Relaxed structures: UCu2Si2

In UCu2Si2, a fraction x of the U atoms was replaced by Sc. Every composition used one cell of 20 atoms with 4 of these sites, and the atoms and the lattice relaxed.

ScCu2Si2 (P4/nmm), relaxed in PBEsol:
{"group": "P4/nmm", "origin": 2, "cell": {"a": 3.749, "c": 10.159}, "sites": [["Cu", "2a", 0.25, 0.75, 0], ["Cu", "2c", 0.25, 0.25, 0.6402], ["Sc", "2c", 0.25, 0.25, 0.2393], ["Si", "2b", 0.25, 0.75, 0.5], ["Si", "2c", 0.25, 0.25, 0.8621]]}
